Crystal record: SrCr2F10 (C2)

The starting structure is that of CaCr2F10 (C2), with Ca replaced by Sr.

VASP relaxed the atoms and the lattice in PBE+U, with PBE PAW potentials (F, Cr_pv, Sr_sv), a 520 eV cutoff, Gaussian smearing of 0.05 eV, U = 3.7 eV on Cr d and 4×4×3 k-points along the computed cell's own vectors. r2SCAN was run once at that geometry, with no U, from the same starting spins. Its potential for Cr has the 3p shell in the core. The spins are collinear and spin–orbit coupling is left out, so no moment has an orbital part. An atom's moment is the part within a sphere round it, so the atoms' moments needn't add up to the cell's. In a test, such moments on V to Ni lay typically 0.2 to 0.4 μB from measured ordered moments. In a test, a search of spin orders like the one below ended with antiparallel spins for three in four known antiferromagnets, and with parallel ones for seven in eight ferromagnets.

Computing times, on virtual CPUs of a shared server
Method | k-points | Work | Runs | Total CPU time
PBE+U (VASP) | 4×4×3 | 1 cell of 13 atoms, relaxed | 10 | 5.8 h
r2SCAN (VASP) | 4×4×3 | 1 cell of 13 atoms, fixed geometry | 1 | 72 min
A total includes any relaxation, mostly from another method's geometry, and further runs for band edges, spin states, other properties or references, whose cells and meshes can differ.

The PBE+U formation energy is against the pure elements, each relaxed by the same method but with no U on Cr. It includes the fitted corrections of Wang et al. (2021) that the Materials Project uses: −0.462 eV for each F and −1.999 eV for each Cr. In a test on known compounds, such values lay typically 0.05 eV per atom from measured enthalpies, and over 0.18 in one case of ten. It doesn't show whether the crystal is stable against other compounds.

Net spin moment of the 13-atom cell: PBE+U gives 0.00 μB, r2SCAN gives 0.00 μB
Formation energy: PBE+U gives −3.048 eV/atom
Volume: PBE+U gives 17.08 Å³ per atom

In PBE+U the state given has antiparallel spins that cancel, and a gap at the computed k-points. Its spins started with sizes of 4 μB on Cr. The crystal was first relaxed from a start with parallel spins, and two other patterns of signs were then tried at that geometry. The lower lay 2 meV per atom of Cr below the first state, so it was relaxed in its turn and is the one given. The first had parallel spins, with a net moment of 4.00 μB for this cell. So small a difference leaves the true order open. The relaxation kept the symmetry of the atoms and their starting spins. Any distortions of under 0.02 Å were then averaged out.

The crystal is monoclinic (C2). Its 13-atom cell in extended XYZ format, in Å:
13
Lattice="4.7175 -3.4608 0.0151 4.7175 3.4608 0.0151 -3.3482 0 6.7898" pbc="T T T"
F 0.76 -0.11 2.517
F 5.327 -0.11 4.303
F 6.966 0.136 0.905
F -0.879 0.136 5.915
F 3.043 -3.021 3.41
F 4.718 2.97 0.015
F 1.961 -1.663 5.418
F 4.126 -1.663 1.402
F 2.463 1.664 4.935
F 3.624 1.664 1.885
Cr 6.904 0.006 5.092
Cr -0.817 0.006 1.728
Sr 4.718 0.274 0.015

Spin moments in μB, in the same order of atoms:
PBE+U: 0.03 −0.03 0.01 −0.01 0.00 0.00 −0.01 0.01 −0.01 0.01 2.01 −2.01 0.00
r2SCAN: 0.02 −0.02 0.00 0.00 0.00 0.00 0.00 0.00 −0.01 0.01 1.96 −1.96 0.00